Relaxed structures: Sc3HfIr8

In Sc3HfIr8, every Ir atom was replaced by Co, Cu or Ru. Each began in the structure of Sc3HfIr8, and the atoms and the lattice relaxed within its symmetry.

Sc3HfIr8 (R3m), unstable to distortion according to a learned potential, relaxed in r2SCAN:
{"group": "R3m", "cell": {"a": 5.202, "c": 25.48}, "sites": [["Hf", "3a", 0, 0, 0.5008], ["Ir", "3a", 0, 0, 0.3125], ["Ir", "3a", 0, 0, 0.8123], ["Ir", "9b", 0.0007, 0.5003, 0.063], ["Ir", "9b", 0.1673, 0.3346, 0.8954], ["Sc", "3a", 0, 0, 0.1237], ["Sc", "3a", 0, 0, 0.6263], ["Sc", "3a", 0, 0, 0.9992]]}

Sc3HfIr8 (R3m), unstable to distortion according to a learned potential, relaxed in LDA:
{"group": "R3m", "cell": {"a": 5.144, "c": 25.194}, "sites": [["Hf", "3a", 0, 0, 0.5008], ["Ir", "3a", 0, 0, 0.3125], ["Ir", "3a", 0, 0, 0.8124], ["Ir", "9b", 0.0006, 0.5003, 0.0629], ["Ir", "9b", 0.1672, 0.3345, 0.8954], ["Sc", "3a", 0, 0, 0.1237], ["Sc", "3a", 0, 0, 0.6263], ["Sc", "3a", 0, 0, 0.9993]]}

Sc3HfCu8 (R3m), relaxed in LDA:
{"group": "R3m", "cell": {"a": 4.892, "c": 24.146}, "sites": [["Cu", "3a", 0, 0, 0.3126], ["Cu", "3a", 0, 0, 0.8124], ["Cu", "9b", 0.0035, 0.5017, 0.063], ["Cu", "9b", 0.1683, 0.3366, 0.8951], ["Hf", "3a", 0, 0, 0.5079], ["Sc", "3a", 0, 0, 0.1179], ["Sc", "3a", 0, 0, 0.6316], ["Sc", "3a", 0, 0, 0.9931]]}

Sc3HfRu8 (R3m), relaxed in LDA:
{"group": "R3m", "cell": {"a": 5.085, "c": 24.907}, "sites": [["Hf", "3a", 0, 0, 0.5001], ["Ru", "3a", 0, 0, 0.3125], ["Ru", "3a", 0, 0, 0.8124], ["Ru", "9b", 0.0006, 0.5003, 0.0628], ["Ru", "9b", 0.167, 0.3339, 0.8955], ["Sc", "3a", 0, 0, 0.1241], ["Sc", "3a", 0, 0, 0.6259], ["Sc", "3a", 0, 0, 0.9999]]}

Sc3HfCu8 (R3m), held on the lattice of Sc3HfIr8, relaxed in r2SCAN:
{"group": "R3m", "cell": {"a": 5.202, "c": 25.48}, "sites": [["Cu", "3a", 0, 0, 0.3127], ["Cu", "3a", 0, 0, 0.8123], ["Cu", "9b", 0.0045, 0.5023, 0.0631], ["Cu", "9b", 0.1687, 0.3374, 0.8947], ["Hf", "3a", 0, 0, 0.5087], ["Sc", "3a", 0, 0, 0.1187], ["Sc", "3a", 0, 0, 0.6321], ["Sc", "3a", 0, 0, 0.9923]]}

Sc3HfCu8 (R3m), held on the lattice of Sc3HfIr8, relaxed in LDA:
{"group": "R3m", "cell": {"a": 5.144, "c": 25.194}, "sites": [["Cu", "3a", 0, 0, 0.1877], ["Cu", "3a", 0, 0, 0.6874], ["Cu", "9b", 0.0043, 0.5022, 0.4387], ["Cu", "9b", 0.1691, 0.3382, 0.2703], ["Hf", "3a", 0, 0, 0.4897], ["Sc", "3a", 0, 0, 0.0093], ["Sc", "3a", 0, 0, 0.3662], ["Sc", "3a", 0, 0, 0.8826]]}
